Relaxed structures: Ga2CS

One point defect at a time was put into Ga2CS: Ga vacancy (4-fold site); Ga interstitial. The perfect cell has 28 atoms. Its lattice was held, and the atoms relaxed.

A neutral Ga vacancy (4-fold site) in Ga2CS (R3m), 28-atom cell, spin-polarized, relaxed in PBEsol (VASP):
{"group": "R3", "cell": {"a": 9.176, "c": 18.271}, "sites": [["C", "3a", 0, 0, 0.1459], ["C", "9b", 0.0481, 0.2377, 0.7916], ["C", "9b", 0.1429, 0.715, 0.1234], ["Ga", "3a", 0, 0, 0.4782], ["Ga", "9b", 0.0475, 0.2397, 0.149], ["Ga", "9b", 0.0586, 0.2454, 0.6838], ["Ga", "9b", 0.1343, 0.7179, 0.0156], ["Ga", "9b", 0.1425, 0.7155, 0.486], ["S", "3a", 0, 0, 0.6217], ["S", "9b", 0.0487, 0.2396, 0.2893], ["S", "9b", 0.156, 0.7125, 0.6224]]}

A neutral Ga interstitial in Ga2CS (R3m), 28-atom cell, relaxed in PBEsol (VASP):
{"group": "R3", "cell": {"a": 9.176, "c": 18.271}, "sites": [["C", "3a", 0, 0, 0.1343], ["C", "9b", 0.0455, 0.2343, 0.7948], ["C", "9b", 0.1564, 0.7266, 0.1263], ["Ga", "3a", 0, 0, 0.0289], ["Ga", "3a", 0, 0, 0.4818], ["Ga", "3a", 0, 0, 0.8687], ["Ga", "9b", 0.0421, 0.2363, 0.1495], ["Ga", "9b", 0.0455, 0.2348, 0.6885], ["Ga", "9b", 0.1245, 0.7175, 0.4714], ["Ga", "9b", 0.1485, 0.7178, 0.0199], ["S", "3a", 0, 0, 0.6229], ["S", "9b", 0.05, 0.2401, 0.2882], ["S", "9b", 0.1415, 0.7143, 0.6273]]}
